Relaxed structures: Ta3Sn

The amount of Co in Ta3Sn was varied, by putting it in place of one Sn atom in cells of 64, 32 and 16 atoms. In each cell the atoms and the lattice relaxed.

Ta3Sn (Pm-3n), relaxed in mBEEF (VASP):
{"group": "Pm-3n", "cell": {"a": 5.237}, "sites": [["Sn", "2a", 0, 0, 0], ["Ta", "6c", 0, 0.5, 0.25]]}

Ta3Sn (Pm-3n), relaxed in HSE12 (our DFT code):
{"group": "Pm-3n", "cell": {"a": 5.291}, "sites": [["Sn", "2a", 0, 0, 0], ["Ta", "6c", 0, 0.5, 0.25]]}

Ta3Sn (Pm-3n), relaxed in optB88-vdW (CP2K):
{"group": "Pm-3n", "cell": {"a": 5.332}, "sites": [["Sn", "2a", 0, 0, 0], ["Ta", "6c", 0, 0.5, 0.25]]}

Co substituting for Sn in Ta3Sn (Pm-3n), 6.25% Co, relaxed in r2SCAN (our DFT code):
{"group": "Pm-3", "cell": {"a": 10.559}, "sites": [["Co", "1a", 0, 0, 0], ["Sn", "1b", 0.5, 0.5, 0.5], ["Sn", "3c", 0, 0.5, 0.5], ["Sn", "3d", 0, 0, 0.5], ["Sn", "8i", 0.2502, 0.2502, 0.2502], ["Ta", "12j", 0, 0.2433, 0.1214], ["Ta", "12j", 0, 0.247, 0.3734], ["Ta", "12k", 0.125, 0.5, 0.2498], ["Ta", "12k", 0.2498, 0.3742, 0.5]]}

Co substituting for Sn in Ta3Sn (Pm-3n), 6.25% Co, relaxed in PBEsol (our DFT code):
{"group": "Pm-3", "cell": {"a": 10.493}, "sites": [["Co", "1a", 0, 0, 0], ["Sn", "1b", 0.5, 0.5, 0.5], ["Sn", "3c", 0, 0.5, 0.5], ["Sn", "3d", 0, 0, 0.5], ["Sn", "8i", 0.2503, 0.2503, 0.2503], ["Ta", "12j", 0, 0.2423, 0.1215], ["Ta", "12j", 0, 0.2473, 0.3738], ["Ta", "12k", 0.1249, 0.5, 0.2499], ["Ta", "12k", 0.2497, 0.374, 0.5]]}

Co substituting for Sn in Ta3Sn (Pm-3n), 6.25% Co, relaxed in r2SCAN+SOC (our DFT code):
{"group": "Pm-3", "cell": {"a": 10.556}, "sites": [["Co", "1a", 0, 0, 0], ["Sn", "1b", 0.5, 0.5, 0.5], ["Sn", "3c", 0, 0.5, 0.5], ["Sn", "3d", 0, 0, 0.5], ["Sn", "8i", 0.2502, 0.2502, 0.2502], ["Ta", "12j", 0, 0.2433, 0.1215], ["Ta", "12j", 0, 0.2471, 0.3733], ["Ta", "12k", 0.1249, 0.5, 0.2497], ["Ta", "12k", 0.2498, 0.3742, 0.5]]}

Co substituting for Sn in Ta3Sn (Pm-3n), 6.25% Co, relaxed in HSE06 (our DFT code):
{"group": "Pm-3", "cell": {"a": 10.554}, "sites": [["Co", "1a", 0, 0, 0], ["Sn", "1b", 0.5, 0.5, 0.5], ["Sn", "3c", 0, 0.5, 0.5], ["Sn", "3d", 0, 0, 0.5], ["Sn", "8i", 0.2503, 0.2503, 0.2503], ["Ta", "12j", 0, 0.2445, 0.1213], ["Ta", "12j", 0, 0.2462, 0.3729], ["Ta", "12k", 0.125, 0.5, 0.2497], ["Ta", "12k", 0.25, 0.3746, 0.5]]}

Co substituting for Sn in Ta3Sn (Pm-3n), 6.25% Co, relaxed in HSE12 (our DFT code):
{"group": "Pm-3", "cell": {"a": 10.547}, "sites": [["Co", "1a", 0, 0, 0], ["Sn", "1b", 0.5, 0.5, 0.5], ["Sn", "3c", 0, 0.5, 0.5], ["Sn", "3d", 0, 0, 0.5], ["Sn", "8i", 0.2503, 0.2503, 0.2503], ["Ta", "12j", 0, 0.245, 0.1214], ["Ta", "12j", 0, 0.2461, 0.3728], ["Ta", "12k", 0.125, 0.5, 0.2498], ["Ta", "12k", 0.25, 0.3748, 0.5]]}

Co substituting for Sn in Ta3Sn (Pm-3n), 12.5% Co, relaxed in r2SCAN (our DFT code):
{"group": "Im-3", "cell": {"a": 10.533}, "sites": [["Co", "2a", 0, 0, 0], ["Sn", "6b", 0, 0, 0.5], ["Sn", "8c", 0.25, 0.25, 0.25], ["Ta", "24g", 0, 0.2434, 0.1221], ["Ta", "24g", 0, 0.2477, 0.3735]]}

Co substituting for Sn in Ta3Sn (Pm-3n), 12.5% Co, relaxed in PBEsol (our DFT code):
{"group": "Im-3", "cell": {"a": 10.468}, "sites": [["Co", "2a", 0, 0, 0], ["Sn", "6b", 0, 0, 0.5], ["Sn", "8c", 0.25, 0.25, 0.25], ["Ta", "24g", 0, 0.2426, 0.1223], ["Ta", "24g", 0, 0.248, 0.3739]]}

Co substituting for Sn in Ta3Sn (Pm-3n), 12.5% Co, relaxed in r2SCAN+SOC (our DFT code):
{"group": "Im-3", "cell": {"a": 10.531}, "sites": [["Co", "2a", 0, 0, 0], ["Sn", "6b", 0, 0, 0.5], ["Sn", "8c", 0.25, 0.25, 0.25], ["Ta", "24g", 0, 0.2434, 0.1221], ["Ta", "24g", 0, 0.2478, 0.3735]]}

Co substituting for Sn in Ta3Sn (Pm-3n), 12.5% Co, relaxed in HSE06 (our DFT code):
{"group": "Im-3", "cell": {"a": 10.53}, "sites": [["Co", "2a", 0, 0, 0], ["Sn", "6b", 0, 0, 0.5], ["Sn", "8c", 0.25, 0.25, 0.25], ["Ta", "24g", 0, 0.2442, 0.122], ["Ta", "24g", 0, 0.247, 0.3732]]}

Co substituting for Sn in Ta3Sn (Pm-3n), 12.5% Co, relaxed in HSE12 (our DFT code):
{"group": "Im-3", "cell": {"a": 10.524}, "sites": [["Co", "2a", 0, 0, 0], ["Sn", "6b", 0, 0, 0.5], ["Sn", "8c", 0.25, 0.25, 0.25], ["Ta", "24g", 0, 0.2447, 0.122], ["Ta", "24g", 0, 0.2468, 0.3731]]}

Co substituting for Sn in Ta3Sn (Pm-3n), 25% Co, relaxed in r2SCAN (our DFT code):
{"group": "Fm-3", "cell": {"a": 10.477}, "sites": [["Co", "4a", 0, 0, 0], ["Sn", "4b", 0, 0, 0.5], ["Sn", "8c", 0.25, 0.25, 0.25], ["Ta", "48h", 0, 0.1232, 0.2446]]}

Co substituting for Sn in Ta3Sn (Pm-3n), 25% Co, relaxed in PBEsol (our DFT code):
{"group": "Fm-3", "cell": {"a": 10.415}, "sites": [["Co", "4a", 0, 0, 0], ["Sn", "4b", 0, 0, 0.5], ["Sn", "8c", 0.25, 0.25, 0.25], ["Ta", "48h", 0, 0.1231, 0.2435]]}

Co substituting for Sn in Ta3Sn (Pm-3n), 25% Co, relaxed in WC (Quantum ESPRESSO):
{"group": "Fm-3", "cell": {"a": 10.435}, "sites": [["Co", "4a", 0, 0, 0], ["Sn", "4b", 0, 0, 0.5], ["Sn", "8c", 0.25, 0.25, 0.25], ["Ta", "48h", 0, 0.1232, 0.2433]]}

Co substituting for Sn in Ta3Sn (Pm-3n), 25% Co, relaxed in mBEEF (VASP):
{"group": "Fm-3", "cell": {"a": 10.365}, "sites": [["Co", "4a", 0, 0, 0], ["Sn", "4b", 0, 0, 0.5], ["Sn", "8c", 0.25, 0.25, 0.25], ["Ta", "48h", 0, 0.123, 0.243]]}

Co substituting for Sn in Ta3Sn (Pm-3n), 25% Co, relaxed in r2SCAN+SOC (our DFT code):
{"group": "Fm-3", "cell": {"a": 10.476}, "sites": [["Co", "4a", 0, 0, 0], ["Sn", "4b", 0, 0, 0.5], ["Sn", "8c", 0.25, 0.25, 0.25], ["Ta", "48h", 0, 0.1233, 0.2447]]}

Co substituting for Sn in Ta3Sn (Pm-3n), 25% Co, relaxed in HSE06 (our DFT code):
{"group": "Fm-3", "cell": {"a": 10.473}, "sites": [["Co", "4a", 0, 0, 0], ["Sn", "4b", 0, 0, 0.5], ["Sn", "8c", 0.25, 0.25, 0.25], ["Ta", "48h", 0, 0.1234, 0.2459]]}

Co substituting for Sn in Ta3Sn (Pm-3n), 25% Co, relaxed in HSE12 (our DFT code):
{"group": "Fm-3", "cell": {"a": 10.468}, "sites": [["Co", "4a", 0, 0, 0], ["Sn", "4b", 0, 0, 0.5], ["Sn", "8c", 0.25, 0.25, 0.25], ["Ta", "48h", 0, 0.1235, 0.2466]]}

Co substituting for Sn in Ta3Sn (Pm-3n), 25% Co, relaxed in optB88-vdW (CP2K):
{"group": "Fm-3", "cell": {"a": 10.55}, "sites": [["Co", "4a", 0, 0, 0], ["Sn", "4b", 0, 0, 0.5], ["Sn", "8c", 0.25, 0.25, 0.25], ["Ta", "48h", 0, 0.1229, 0.2412]]}
